Relaxed structures from a DFT study of Er on C's site in C (Fd-3m)

They can include metastable forms and reference structures, such as a clean host or a free molecule. Learned potentials proposed many of the starting structures, and made any amorphous part.

A periodic cell (C279Er, atomic moments summing to 1 μB), relaxed in r2SCAN:
280
Lattice="0 -7.1195 10.6792 -7.1195 -10.6792 0 10.6792 0 -7.1195" pbc="T T T"
Er 3.73 -10.228 -6.681
C 9.292 -1.407 -6.723
C 4.893 -7.546 -5.778
C 6.676 -5.778 -5.782
C 8.45 -4.008 -5.786
C 8.443 -0.434 -5.797
C 2.851 -9.01 -5.449
C 5.785 -6.665 -4.889
C 7.564 -4.892 -4.892
C 5.783 -3.113 -4.893
C 9.345 -3.114 -4.898
C 7.566 -1.333 -4.897
C 2.173 -10.186 -4.824
C 3.991 -8.369 -4.81
C 3.12 -11.11 -3.993
C 4.892 -9.336 -3.988
C 6.673 -7.561 -4.003
C 4.894 -5.77 -3.995
C 6.676 -3.999 -4.003
C 4.894 -2.225 -4.004
C 8.459 -2.22 -4.008
C 6.671 -0.442 -4.003
C 1.28 -9.329 -3.947
C 3.114 -7.492 -3.934
C 2.225 -12.009 -3.114
C 0.417 -10.229 -3.085
C 4.004 -10.225 -3.105
C 2.211 -8.431 -3.078
C 5.783 -8.448 -3.109
C 0.439 -6.669 -3.109
C 7.563 -6.673 -3.116
C 4.002 -6.634 -3.076
C 2.224 -4.887 -3.107
C 5.787 -4.887 -3.112
C 4.005 -3.112 -3.113
C 7.568 -3.111 -3.117
C 5.786 -1.336 -3.115
C 3.114 -12.904 -2.223
C -2.22 -11.124 -2.228
C 1.329 -11.121 -2.217
C 4.893 -11.121 -2.222
C -0.461 -9.341 -2.207
C 3.108 -9.336 -2.212
C 1.325 -7.552 -2.205
C 4.889 -7.553 -2.217
C -0.449 -5.785 -2.224
C 3.114 -5.763 -2.203
C 6.673 -5.782 -2.226
C 1.335 -4.01 -2.229
C 4.896 -4 -2.221
C 8.455 -4.003 -2.227
C 3.117 -2.224 -2.224
C 6.678 -2.224 -2.225
C 2.223 -13.794 -1.335
C 0.444 -12.015 -1.331
C 4.002 -12.009 -1.338
C -1.341 -10.232 -1.326
C 2.219 -10.231 -1.329
C 5.78 -10.232 -1.335
C 7.557 -8.456 -1.343
C -3.104 -8.449 -1.337
C 0.436 -8.449 -1.323
C 3.999 -8.449 -1.329
C -1.335 -6.671 -1.333
C 2.221 -6.664 -1.322
C 5.778 -6.672 -1.337
C 0.444 -4.897 -1.336
C 4.005 -4.885 -1.324
C 7.565 -4.893 -1.338
C 2.228 -3.119 -1.335
C 5.789 -3.114 -1.334
C 4.01 -1.335 -1.335
C 4.891 -12.897 -0.454
C 6.658 -7.565 -0.46
C 8.45 -5.788 -0.453
C 3.115 -14.685 -0.448
C 1.334 -12.906 -0.443
C -3.992 -11.125 -0.445
C -0.446 -11.124 -0.441
C 3.11 -11.123 -0.444
C -2.225 -9.342 -0.44
C 1.33 -9.342 -0.439
C 4.886 -9.344 -0.446
C -0.449 -7.56 -0.438
C 3.111 -7.56 -0.439
C -3.972 -7.528 -0.436
C -2.218 -5.775 -0.444
C 1.333 -5.782 -0.438
C 4.894 -5.783 -0.442
C -0.446 -4.013 -0.45
C 3.121 -4.004 -0.439
C 6.678 -4.007 -0.444
C 1.337 -2.24 -0.449
C 4.902 -2.228 -0.444
C 0.447 -13.798 0.447
C 4.005 -13.78 0.429
C -1.332 -12.015 0.447
C 2.221 -12.014 0.446
C 5.779 -12.013 0.441
C -3.111 -10.233 0.449
C 0.442 -10.233 0.448
C 3.998 -10.234 0.444
C -1.336 -8.451 0.45
C 2.221 -8.452 0.448
C 5.773 -8.457 0.438
C -4.853 -8.419 0.431
C -3.097 -6.654 0.445
C 0.443 -6.672 0.45
C 4.002 -6.674 0.447
C 7.538 -6.681 0.416
C -1.332 -4.893 0.444
C 2.226 -4.894 0.449
C 5.79 -4.9 0.447
C 9.345 -4.9 0.444
C 0.448 -3.123 0.439
C 4.025 -3.132 0.45
C 2.267 -1.368 0.462
C 1.338 -14.69 1.338
C -3.969 -12.937 1.33
C -0.443 -12.906 1.336
C 3.112 -12.903 1.333
C -2.22 -11.125 1.338
C 1.332 -11.123 1.335
C 4.886 -11.127 1.332
C 6.656 -9.354 1.324
C -3.995 -9.341 1.339
C -0.446 -9.342 1.338
C 3.11 -9.344 1.335
C -2.221 -7.558 1.339
C 1.333 -7.563 1.338
C 4.889 -7.566 1.333
C 8.4 -7.582 1.276
C -0.445 -5.783 1.338
C 3.114 -5.785 1.337
C 6.672 -5.792 1.33
C 10.241 -5.8 1.322
C 1.337 -4.009 1.337
C 4.905 -4.015 1.335
C -0.439 -2.236 1.322
C -5.588 -11.284 1.495
C 4.039 -15.549 2.198
C -1.332 -13.798 2.224
C 2.224 -13.795 2.228
C -3.102 -12.018 2.23
C 0.443 -12.013 2.224
C 3.999 -12.015 2.224
C -1.334 -10.233 2.226
C 2.222 -10.234 2.224
C 5.772 -10.242 2.22
C -3.112 -8.451 2.227
C 0.444 -8.453 2.226
C 4.001 -8.456 2.223
C 7.533 -8.472 2.207
C -1.333 -6.672 2.228
C 2.224 -6.675 2.226
C 5.78 -6.678 2.222
C 9.292 -6.726 2.152
C 0.445 -4.896 2.227
C 4.007 -4.899 2.226
C 7.567 -4.9 2.225
C 2.231 -3.127 2.228
C -6.641 -12.04 2.251
C -4.856 -10.248 2.259
C 1.324 -16.477 3.124
C -0.448 -14.684 3.115
C 3.119 -14.674 3.128
C -5.786 -12.932 3.144
C -2.222 -12.906 3.116
C 1.329 -12.899 3.115
C 4.889 -12.902 3.115
C -3.972 -11.115 3.149
C -0.447 -11.123 3.114
C 3.111 -11.124 3.113
C 6.656 -11.139 3.112
C 8.398 -9.403 3.099
C -2.221 -9.342 3.119
C 1.333 -9.344 3.113
C 4.889 -9.348 3.112
C -0.444 -7.563 3.116
C 3.113 -7.566 3.114
C 6.662 -7.571 3.108
C -2.226 -5.784 3.116
C 1.335 -5.786 3.116
C 4.893 -5.788 3.113
C -0.444 -4.007 3.116
C 3.116 -4.011 3.117
C -1.339 -15.574 4.003
C -3.116 -13.795 4.004
C 0.416 -13.769 4.005
C 4.003 -13.785 4.012
C -4.89 -12.015 4.016
C -1.341 -12.01 4.005
C 2.221 -12.01 4.004
C 5.776 -12.019 4.005
C 7.535 -10.263 4
C -3.1 -10.234 4.022
C 0.444 -10.234 4.002
C 4.002 -10.236 4.003
C -1.334 -8.454 4.003
C 2.224 -8.456 4.002
C 5.779 -8.458 4.002
C 0.445 -6.676 4.004
C 4.004 -6.678 4.003
C 7.552 -6.676 4.002
C -1.336 -4.895 4.003
C 2.225 -4.9 4.007
C 0.447 -3.13 4.02
C 2.173 -15.505 4.053
C -0.454 -16.461 4.895
C -2.229 -14.684 4.892
C 1.28 -14.627 4.908
C -4.005 -12.906 4.897
C -0.461 -12.895 4.89
C 3.11 -12.891 4.901
C -2.222 -11.123 4.899
C 1.332 -11.124 4.891
C 4.892 -11.122 4.895
C -4.007 -9.342 4.896
C -0.446 -9.347 4.89
C 3.115 -9.346 4.891
C 6.668 -9.348 4.891
C -2.228 -7.565 4.891
C 1.336 -7.567 4.891
C 4.893 -7.567 4.892
C -0.446 -5.786 4.893
C 3.115 -5.788 4.893
C 1.334 -4.014 4.902
C -3.114 -15.575 5.78
C 0.415 -15.559 5.799
C -4.896 -13.795 5.784
C -1.346 -13.791 5.784
C 2.212 -13.759 5.805
C -3.118 -12.015 5.785
C 0.437 -12.016 5.777
C 4.004 -12.006 5.789
C -1.335 -10.243 5.778
C 2.226 -10.236 5.779
C 0.445 -8.459 5.776
C 4.005 -8.457 5.781
C -1.337 -6.677 5.778
C 2.226 -6.679 5.781
C 5.785 -6.674 5.78
C 0.445 -4.901 5.786
C -2.218 -16.465 6.665
C -4.005 -14.685 6.669
C -0.461 -14.676 6.682
C -2.233 -12.907 6.672
C 1.326 -12.889 6.683
C -4.011 -11.125 6.671
C -0.448 -11.142 6.655
C 3.114 -11.12 6.677
C -2.234 -9.354 6.656
C 1.335 -9.353 6.662
C -0.449 -7.573 6.66
C 3.119 -7.567 6.667
C 1.336 -5.79 6.669
C -3.095 -17.354 7.544
C 0.445 -10.272 7.527
C -1.347 -8.477 7.527
C -4.889 -15.574 7.551
C -1.341 -15.571 7.569
C -3.119 -13.796 7.563
C -1.34 -12.024 7.556
C -3.123 -10.241 7.556
C 2.228 -8.459 7.557
C 0.447 -6.685 7.553
C -3.971 -16.472 8.419
C -5.788 -14.657 8.424
C -2.235 -11.14 8.443
C -0.445 -9.415 8.382
C 1.335 -7.572 8.437
C -2.226 -14.681 8.456
C -4.01 -12.903 8.45
C -4.852 -17.338 9.311
C -4.893 -13.783 9.341
C -3.121 -12.02 9.34
C -1.347 -10.27 9.322
C 0.433 -8.54 9.261
C -0.71 -7.903 9.899
C -5.582 -16.3 10.072

A periodic cell (C279Er, charge +2, atomic moments summing to 0.9 μB), relaxed in r2SCAN:
280
Lattice="0 -7.1195 10.6792 -7.1195 -10.6792 0 10.6792 0 -7.1195" pbc="T T T"
Er 3.801 -10.102 -6.845
C 9.293 -1.409 -6.684
C 4.893 -7.544 -5.781
C 6.676 -5.779 -5.781
C 8.45 -4.012 -5.781
C 8.44 -0.445 -5.791
C 2.849 -9.054 -5.448
C 5.787 -6.668 -4.886
C 7.564 -4.896 -4.888
C 5.781 -3.116 -4.89
C 9.342 -3.123 -4.89
C 7.561 -1.341 -4.889
C 2.187 -10.227 -4.834
C 4.002 -8.398 -4.823
C 3.12 -11.127 -3.984
C 4.896 -9.344 -3.984
C 6.674 -7.565 -4.001
C 4.894 -5.774 -3.996
C 6.675 -4.003 -4.001
C 4.894 -2.226 -4.001
C 8.455 -2.227 -4.002
C 6.67 -0.445 -4
C 1.283 -9.33 -3.95
C 3.104 -7.505 -3.942
C 2.222 -12.018 -3.106
C 0.423 -10.237 -3.088
C 4.003 -10.231 -3.102
C 5.783 -8.451 -3.106
C 2.211 -8.439 -3.08
C 0.441 -6.67 -3.108
C 7.563 -6.675 -3.113
C 4.005 -6.645 -3.083
C 2.225 -4.889 -3.106
C 5.786 -4.89 -3.11
C 4.005 -3.114 -3.111
C 7.565 -3.115 -3.111
C 5.785 -1.339 -3.112
C 3.115 -12.908 -2.219
C -2.218 -11.125 -2.224
C 1.33 -11.126 -2.214
C 4.894 -11.124 -2.221
C -0.456 -9.341 -2.21
C 3.108 -9.341 -2.211
C 1.326 -7.555 -2.205
C 4.89 -7.559 -2.216
C -0.446 -5.783 -2.223
C 3.113 -5.769 -2.205
C 6.673 -5.785 -2.224
C 1.335 -4.009 -2.224
C 4.895 -4.003 -2.219
C 8.454 -4.007 -2.224
C 3.116 -2.226 -2.22
C 6.676 -2.227 -2.221
C 2.222 -13.796 -1.333
C 0.444 -12.018 -1.329
C 4.002 -12.01 -1.336
C -1.336 -10.234 -1.327
C 2.219 -10.234 -1.327
C 5.78 -10.233 -1.335
C 0.439 -8.452 -1.323
C 3.999 -8.452 -1.329
C 7.557 -8.457 -1.342
C -3.088 -8.441 -1.342
C -1.329 -6.67 -1.333
C 2.222 -6.668 -1.322
C 5.778 -6.674 -1.335
C 0.446 -4.898 -1.333
C 4.005 -4.889 -1.324
C 7.564 -4.895 -1.335
C 2.228 -3.122 -1.333
C 5.787 -3.116 -1.331
C 4.011 -1.338 -1.333
C 4.895 -12.894 -0.456
C 6.659 -7.569 -0.457
C -3.951 -7.511 -0.45
C 8.45 -5.79 -0.45
C 3.116 -14.685 -0.448
C 1.334 -12.907 -0.441
C -3.987 -11.126 -0.436
C -0.444 -11.126 -0.44
C 3.111 -11.125 -0.442
C -2.218 -9.341 -0.441
C 1.331 -9.343 -0.438
C 4.887 -9.346 -0.445
C -0.445 -7.561 -0.438
C 3.111 -7.563 -0.439
C -2.213 -5.773 -0.445
C 1.334 -5.783 -0.437
C 4.893 -5.786 -0.44
C -0.446 -4.014 -0.446
C 3.119 -4.007 -0.437
C 6.676 -4.008 -0.442
C 1.338 -2.246 -0.439
C 4.901 -2.229 -0.441
C 0.445 -13.797 0.448
C 4.003 -13.775 0.425
C -1.332 -12.016 0.448
C 2.221 -12.014 0.447
C 5.781 -12.009 0.439
C 0.443 -10.234 0.449
C 3.998 -10.235 0.445
C 2.222 -8.454 0.449
C 5.772 -8.458 0.44
C -4.832 -8.405 0.447
C 4.002 -6.676 0.449
C 7.539 -6.68 0.421
C -1.331 -4.894 0.448
C 5.786 -4.899 0.447
C 9.343 -4.898 0.443
C 0.446 -3.128 0.447
C -3.104 -10.233 0.451
C -1.331 -8.452 0.451
C 0.445 -6.674 0.451
C -3.089 -6.649 0.451
C 2.225 -4.897 0.451
C 4.019 -3.128 0.451
C 2.253 -1.363 0.463
C 1.336 -14.69 1.339
C -3.978 -12.931 1.337
C -0.443 -12.907 1.338
C 3.114 -12.901 1.334
C -2.218 -11.127 1.34
C 1.333 -11.124 1.337
C 4.887 -11.125 1.332
C 6.654 -9.357 1.325
C -3.987 -9.345 1.342
C -0.443 -9.343 1.339
C 3.11 -9.345 1.336
C -2.217 -7.56 1.34
C 1.334 -7.565 1.339
C 4.888 -7.568 1.335
C 8.398 -7.592 1.279
C -0.444 -5.786 1.34
C 3.114 -5.787 1.339
C 6.669 -5.792 1.332
C 10.244 -5.802 1.316
C 1.337 -4.012 1.341
C 4.901 -4.014 1.337
C -0.442 -2.246 1.338
C -5.657 -11.247 1.462
C 4.038 -15.525 2.179
C -1.334 -13.798 2.224
C 2.222 -13.793 2.225
C -3.105 -12.019 2.23
C 0.444 -12.014 2.225
C 4 -12.012 2.224
C -1.332 -10.234 2.227
C 2.223 -10.235 2.226
C 5.772 -10.242 2.223
C -3.108 -8.451 2.231
C 0.446 -8.454 2.228
C 4 -8.458 2.225
C 7.53 -8.477 2.212
C -1.332 -6.674 2.23
C 2.224 -6.677 2.228
C 5.778 -6.679 2.223
C 9.284 -6.721 2.164
C 0.445 -4.899 2.229
C 4.005 -4.9 2.226
C 7.561 -4.898 2.224
C 2.229 -3.126 2.231
C -6.657 -12.042 2.253
C -4.869 -10.246 2.255
C 1.314 -16.481 3.125
C -0.449 -14.685 3.117
C 3.123 -14.665 3.129
C -5.786 -12.931 3.141
C -2.221 -12.907 3.117
C 1.331 -12.9 3.118
C 4.893 -12.897 3.114
C -3.98 -11.122 3.14
C -0.445 -11.124 3.116
C 3.112 -11.123 3.115
C 6.658 -11.138 3.112
C 8.395 -9.407 3.1
C -2.22 -9.345 3.12
C 1.334 -9.345 3.115
C 4.888 -9.348 3.114
C -0.443 -7.565 3.118
C 3.114 -7.567 3.115
C 6.659 -7.575 3.111
C -2.225 -5.786 3.119
C 1.335 -5.788 3.117
C 4.892 -5.789 3.115
C -0.445 -4.012 3.12
C 3.116 -4.012 3.118
C -1.339 -15.576 4.003
C 2.174 -15.52 4.042
C -3.115 -13.795 4.003
C 0.422 -13.775 4.004
C 4.006 -13.779 4.012
C -4.892 -12.017 4.013
C -1.338 -12.012 4.004
C 2.222 -12.01 4.006
C 5.778 -12.017 4.007
C 7.536 -10.264 4.007
C -3.104 -10.235 4.017
C 0.445 -10.235 4.004
C 4.002 -10.236 4.006
C -1.334 -8.455 4.005
C 2.225 -8.457 4.004
C 5.777 -8.461 4.006
C 0.446 -6.677 4.005
C 4.004 -6.679 4.004
C 7.548 -6.682 4.006
C -1.336 -4.898 4.007
C 2.226 -4.901 4.006
C 0.446 -3.13 4.019
C -0.455 -16.463 4.897
C -2.226 -14.684 4.891
C 1.285 -14.634 4.916
C -4.003 -12.905 4.895
C -0.458 -12.896 4.894
C 3.11 -12.891 4.903
C -2.223 -11.126 4.896
C 1.333 -11.122 4.894
C 4.892 -11.123 4.897
C 6.667 -9.35 4.896
C -4.007 -9.345 4.896
C -0.445 -9.347 4.891
C 3.114 -9.346 4.894
C -2.228 -7.567 4.892
C 1.336 -7.568 4.892
C 4.891 -7.568 4.894
C -0.445 -5.788 4.894
C 3.117 -5.788 4.893
C 1.335 -4.014 4.9
C -3.111 -15.575 5.777
C 0.418 -15.563 5.8
C -4.894 -13.793 5.78
C -1.343 -13.792 5.783
C 2.213 -13.764 5.804
C -3.117 -12.014 5.784
C 0.44 -12.014 5.78
C 4.004 -12.007 5.791
C -1.336 -10.242 5.777
C 2.226 -10.235 5.784
C 0.446 -8.46 5.779
C 4.004 -8.459 5.784
C -1.337 -6.678 5.78
C 2.227 -6.679 5.78
C 5.784 -6.678 5.782
C 0.445 -4.9 5.785
C -2.216 -16.462 6.665
C -3.998 -14.679 6.661
C -0.458 -14.675 6.683
C -2.229 -12.905 6.67
C 1.327 -12.889 6.685
C -4.01 -11.124 6.669
C -0.45 -11.138 6.66
C 3.114 -11.12 6.68
C -2.236 -9.356 6.656
C 1.335 -9.349 6.668
C -0.45 -7.574 6.661
C 3.118 -7.566 6.67
C 1.34 -5.787 6.665
C -3.093 -17.358 7.545
C -4.881 -15.567 7.54
C 0.447 -10.264 7.538
C -1.349 -8.477 7.531
C 0.448 -6.683 7.549
C -1.336 -15.571 7.567
C -3.114 -13.792 7.561
C -1.338 -12.023 7.558
C -3.123 -10.241 7.557
C 2.229 -8.46 7.563
C -3.955 -16.453 8.408
C -5.767 -14.638 8.407
C -4.002 -12.894 8.446
C -2.234 -11.14 8.443
C -0.459 -9.408 8.394
C 1.329 -7.565 8.442
C -2.215 -14.675 8.451
C -4.84 -17.348 9.312
C -4.882 -13.77 9.336
C -3.118 -12.017 9.341
C -1.35 -10.27 9.328
C 0.437 -8.53 9.292
C -0.74 -7.924 9.933
C -5.465 -16.19 9.982

A periodic cell (C127Er, charge +1), relaxed in r2SCAN:
128
Lattice="7.1195 -7.1195 0 7.1195 0 7.1195 0 -7.1195 7.1195" pbc="T T T"
C 3.156 -2.239 1.327
C 4.841 -3.925 1.352
C 1.581 -0.667 1.47
C 6.31 -5.413 1.689
C 7.594 -8.462 2.227
C 3.974 -4.859 2.242
C 2.232 -3.103 2.224
C 5.71 -6.614 2.3
C 6.684 -7.529 3.119
C 8.443 -5.773 3.119
C 3.108 -3.979 3.122
C 1.348 -2.222 3.136
C 4.897 -2.189 3.125
C 3.145 -0.428 3.141
C 4.841 -5.75 3.176
C 6.658 -3.927 3.174
C 7.57 -10.215 4.004
C 5.794 -8.438 3.999
C 9.352 -8.435 4.015
C 4.005 -6.66 4.01
C 7.566 -6.654 4.013
C 2.232 -4.876 3.997
C 5.772 -4.859 4.041
C 4.006 -3.089 4.012
C 6.686 -9.327 4.893
C 4.909 -7.549 4.89
C 8.461 -7.546 4.9
C 3.157 -5.775 4.862
C 6.678 -5.762 4.904
C 10.241 -5.77 4.893
C 1.348 -3.964 4.877
C 4.898 -3.976 4.912
C 8.462 -3.993 4.891
C 3.121 -2.201 4.901
C 6.689 -2.229 4.872
C 4.884 -0.421 4.883
C 2.293 -6.669 5.721
C 7.595 -11.992 5.756
C 5.794 -10.222 5.782
C 9.352 -10.206 5.786
C 4.025 -8.447 5.774
C 7.569 -8.435 5.786
C 11.125 -8.433 5.788
C 5.793 -6.658 5.785
C 9.348 -6.655 5.786
C 4.02 -4.873 5.784
C 7.571 -4.878 5.786
C 5.791 -3.097 5.789
C 1.584 -5.627 6.431
C 6.569 -0.626 6.478
C 6.684 -11.101 6.692
C 4.909 -9.33 6.671
C 8.461 -9.321 6.675
C 3.15 -7.56 6.66
C 6.683 -7.546 6.675
C 10.237 -7.544 6.676
C 4.909 -5.767 6.673
C 8.461 -5.767 6.674
C 12.014 -5.768 6.691
C 3.145 -3.96 6.673
C 6.684 -3.99 6.674
C 10.243 -3.992 6.671
C 4.883 -2.218 6.681
C 8.475 -2.23 6.662
C 9.385 -11.985 7.529
C 12.903 -8.46 7.542
C 5.711 -11.922 7.608
C 4.004 -10.211 7.559
C 7.565 -10.207 7.567
C 11.132 -10.213 7.563
C 2.292 -8.498 7.551
C 5.792 -8.435 7.562
C 9.348 -8.434 7.566
C 4.023 -6.665 7.555
C 7.571 -6.657 7.564
C 11.121 -6.652 7.569
C 5.794 -4.878 7.564
C 9.348 -4.878 7.562
C 7.578 -3.105 7.558
Er 7.483 -13.591 7.741
C 8.442 -11.102 8.448
C 3.135 -5.781 8.439
C 6.691 -2.216 8.442
C 6.677 -9.316 8.458
C 10.241 -9.327 8.45
C 4.908 -7.548 8.453
C 8.461 -7.546 8.453
C 12.014 -7.531 8.453
C 6.683 -5.768 8.453
C 10.231 -5.762 8.458
C 4.905 -3.989 8.451
C 8.463 -3.991 8.453
C 11.133 -12.001 9.339
C 9.349 -10.222 9.34
C 12.914 -10.219 9.34
C 4.02 -8.437 9.347
C 7.571 -8.434 9.342
C 11.132 -8.438 9.341
C 5.794 -6.657 9.342
C 9.348 -6.658 9.342
C 7.571 -4.879 9.342
C 9.385 -13.811 9.355
C 7.519 -11.926 9.415
C 5.772 -10.18 9.361
C 10.241 -11.113 10.226
C 8.462 -9.33 10.227
C 12.027 -9.329 10.227
C 6.684 -7.547 10.231
C 10.243 -7.549 10.229
C 4.905 -5.77 10.231
C 8.463 -5.768 10.23
C 6.686 -3.989 10.232
C 11.132 -13.776 11.127
C 9.349 -12 11.118
C 12.914 -12 11.121
C 7.571 -10.208 11.133
C 11.134 -10.223 11.117
C 5.791 -8.432 11.123
C 9.357 -8.446 11.109
C 7.577 -6.663 11.116
C 12.027 -11.113 12.011
C 10.248 -9.335 12.005
C 8.474 -7.559 11.991
C 6.692 -5.779 12.004
C 12.903 -13.8 12.881
C 11.132 -11.999 12.902
C 9.357 -10.231 12.894
C 7.581 -8.482 12.859

A periodic cell (C127Er, charge +2, net moment 1 μB), relaxed in HSE06:
128
Lattice="7.1195 -7.1195 0 7.1195 0 7.1195 0 -7.1195 7.1195" pbc="T T T"
C 3.13 -2.242 1.327
C 4.851 -3.955 1.354
C 1.492 -0.563 1.444
C 6.458 -5.426 1.693
C 7.593 -8.472 2.238
C 3.983 -4.883 2.234
C 2.222 -3.119 2.221
C 5.763 -6.631 2.295
C 6.693 -7.554 3.13
C 8.47 -5.78 3.137
C 3.105 -4 3.114
C 1.334 -2.24 3.127
C 4.883 -2.218 3.106
C 3.129 -0.44 3.128
C 4.857 -5.762 3.157
C 6.662 -3.951 3.168
C 7.564 -10.234 4.002
C 5.792 -8.452 4.005
C 9.342 -8.453 4.005
C 4.002 -6.68 4.01
C 7.573 -6.668 4.017
C 2.224 -4.895 3.995
C 5.777 -4.885 4.032
C 3.998 -3.115 4.003
C 6.662 -2.28 4.839
C 4.852 -0.466 4.844
C 6.683 -9.343 4.896
C 4.903 -7.565 4.897
C 8.46 -7.564 4.899
C 3.136 -5.782 4.872
C 6.679 -5.784 4.904
C 10.244 -5.788 4.898
C 1.342 -3.983 4.871
C 4.887 -4.011 4.898
C 8.466 -4.011 4.897
C 3.105 -2.227 4.887
C 7.577 -11.995 5.763
C 5.789 -10.231 5.785
C 9.344 -10.227 5.782
C 4.014 -8.457 5.782
C 7.568 -8.451 5.787
C 11.103 -8.466 5.77
C 2.254 -6.691 5.766
C 5.789 -6.676 5.787
C 9.347 -6.675 5.785
C 4.009 -4.899 5.786
C 7.571 -4.899 5.786
C 5.777 -3.145 5.773
C 6.463 -0.806 6.318
C 1.57 -5.592 6.481
C 4.857 -2.27 6.65
C 6.685 -11.104 6.692
C 4.902 -9.343 6.676
C 8.46 -9.338 6.675
C 3.132 -7.574 6.679
C 6.68 -7.564 6.675
C 10.231 -7.568 6.67
C 4.901 -5.788 6.675
C 8.46 -5.787 6.675
C 12.008 -5.798 6.686
C 3.137 -3.984 6.669
C 6.679 -4.017 6.671
C 10.244 -4.011 6.676
C 8.472 -2.252 6.667
Er 7.166 -13.747 7.525
C 12.882 -8.527 7.519
C 9.375 -11.997 7.577
C 5.745 -11.937 7.613
C 3.999 -10.227 7.563
C 7.572 -10.219 7.572
C 11.122 -10.242 7.568
C 2.257 -8.482 7.573
C 5.788 -8.451 7.563
C 9.348 -8.453 7.564
C 4.013 -6.677 7.564
C 7.568 -6.676 7.563
C 11.116 -6.675 7.562
C 5.789 -4.9 7.563
C 9.347 -4.898 7.562
C 7.574 -3.13 7.555
C 12.02 -7.546 8.434
C 6.693 -2.244 8.442
C 8.463 -11.1 8.465
C 6.677 -9.334 8.457
C 10.246 -9.338 8.451
C 4.9 -7.565 8.453
C 8.46 -7.564 8.451
C 3.132 -5.792 8.46
C 6.68 -5.788 8.451
C 10.231 -5.783 8.455
C 4.903 -4.01 8.452
C 8.46 -4.012 8.451
C 11.134 -12.015 9.345
C 9.362 -10.225 9.347
C 12.911 -10.239 9.34
C 4.003 -8.452 9.339
C 7.571 -8.453 9.34
C 11.143 -8.453 9.34
C 5.788 -6.676 9.338
C 9.348 -6.677 9.34
C 7.568 -4.899 9.339
C 9.375 -13.806 9.366
C 7.591 -11.932 9.43
C 5.774 -10.205 9.355
C 10.249 -11.124 10.236
C 8.466 -9.341 10.229
C 12.031 -9.343 10.23
C 6.677 -7.57 10.221
C 10.246 -7.564 10.226
C 4.902 -5.789 10.231
C 8.46 -5.788 10.226
C 6.684 -4.009 10.23
C 11.119 -13.795 11.115
C 9.359 -12.014 11.133
C 12.909 -12.018 11.119
C 7.581 -10.236 11.123
C 11.138 -10.236 11.123
C 5.774 -8.467 11.094
C 9.362 -8.46 11.113
C 7.572 -6.685 11.107
C 12.028 -11.128 12.016
C 10.249 -9.349 12.011
C 8.463 -7.578 11.988
C 6.686 -5.804 11.992
C 12.867 -13.845 12.827
C 7.592 -8.543 12.821
C 11.135 -12.017 12.904
C 9.36 -10.247 12.9

A periodic cell (C127Er, charge +1), relaxed in HSE06:
128
Lattice="7.1195 -7.1195 0 7.1195 0 7.1195 0 -7.1195 7.1195" pbc="T T T"
C 4.852 -3.939 1.349
C 3.13 -2.222 1.321
C 1.494 -0.54 1.436
C 6.46 -5.408 1.687
C 7.596 -8.452 2.232
C 3.981 -4.864 2.232
C 2.222 -3.099 2.218
C 5.749 -6.608 2.297
C 6.69 -7.534 3.124
C 8.471 -5.763 3.129
C 3.101 -3.984 3.113
C 1.33 -2.221 3.122
C 4.883 -2.201 3.103
C 3.128 -0.419 3.122
C 4.853 -5.747 3.157
C 6.665 -3.935 3.162
C 7.569 -10.217 4
C 5.791 -8.434 4.002
C 9.341 -8.436 4
C 4 -6.657 4.008
C 7.572 -6.649 4.01
C 2.222 -4.879 3.999
C 5.774 -4.866 4.028
C 3.995 -3.098 4
C 6.665 -2.26 4.838
C 4.852 -0.448 4.842
C 6.684 -9.326 4.891
C 4.902 -7.546 4.891
C 8.459 -7.546 4.893
C 3.129 -5.777 4.876
C 6.677 -5.765 4.899
C 10.244 -5.771 4.894
C 1.33 -3.975 4.877
C 4.884 -3.995 4.896
C 8.466 -3.992 4.893
C 3.101 -2.211 4.886
C 7.597 -11.983 5.767
C 5.791 -10.215 5.784
C 9.341 -10.216 5.781
C 11.101 -8.451 5.767
C 4.014 -8.437 5.78
C 7.567 -8.434 5.782
C 5.788 -6.657 5.784
C 9.346 -6.657 5.781
C 2.257 -6.648 5.763
C 4.004 -4.881 5.784
C 7.569 -4.88 5.782
C 5.774 -3.126 5.768
C 6.46 -0.787 6.314
C 1.498 -5.654 6.563
C 6.689 -11.092 6.684
C 4.902 -9.325 6.671
C 8.459 -9.323 6.671
C 10.23 -7.551 6.666
C 3.129 -7.55 6.668
C 6.679 -7.546 6.671
C 4.899 -5.769 6.671
C 8.459 -5.769 6.67
C 12.009 -5.781 6.683
C 3.131 -3.973 6.678
C 6.677 -3.998 6.667
C 10.244 -3.992 6.672
C 4.852 -2.256 6.65
C 8.472 -2.229 6.664
C 12.868 -8.516 7.511
Er 7.129 -13.776 7.553
C 9.379 -11.976 7.551
C 5.747 -11.918 7.609
C 4 -10.209 7.56
C 7.572 -10.206 7.568
C 11.12 -10.225 7.558
C 2.258 -8.457 7.568
C 5.787 -8.433 7.56
C 9.346 -8.436 7.56
C 4.01 -6.657 7.559
C 7.568 -6.657 7.559
C 11.114 -6.658 7.559
C 5.787 -4.882 7.559
C 9.346 -4.879 7.559
C 7.572 -3.109 7.551
C 10.245 -9.323 8.447
C 4.898 -7.546 8.447
C 8.46 -7.546 8.448
C 12.01 -7.535 8.436
C 6.679 -5.769 8.448
C 4.902 -3.99 8.448
C 8.459 -3.992 8.448
C 6.689 -2.223 8.436
C 8.472 -11.086 8.454
C 6.677 -9.317 8.452
C 3.129 -5.765 8.451
C 10.23 -5.764 8.452
C 11.133 -11.997 9.339
C 9.36 -10.208 9.342
C 12.911 -10.22 9.335
C 4.003 -8.433 9.335
C 7.569 -8.435 9.337
C 11.135 -8.436 9.338
C 5.787 -6.658 9.335
C 9.346 -6.658 9.338
C 7.567 -4.881 9.337
C 9.375 -13.786 9.355
C 7.595 -11.915 9.42
C 5.774 -10.189 9.351
C 10.249 -11.106 10.231
C 8.466 -9.323 10.225
C 12.029 -9.325 10.226
C 6.677 -7.55 10.22
C 10.245 -7.544 10.225
C 4.902 -5.769 10.227
C 8.459 -5.769 10.225
C 6.684 -3.989 10.228
C 11.119 -13.778 11.11
C 9.359 -11.995 11.127
C 12.911 -12.001 11.117
C 7.58 -10.217 11.119
C 11.137 -10.217 11.119
C 5.774 -8.449 11.091
C 9.359 -8.44 11.111
C 7.572 -6.666 11.108
C 12.03 -11.11 12.012
C 10.249 -9.329 12.008
C 8.471 -7.552 11.989
C 6.69 -5.782 11.995
C 12.867 -13.827 12.82
C 7.595 -8.519 12.818
C 11.135 -11.998 12.9
C 9.359 -10.227 12.896
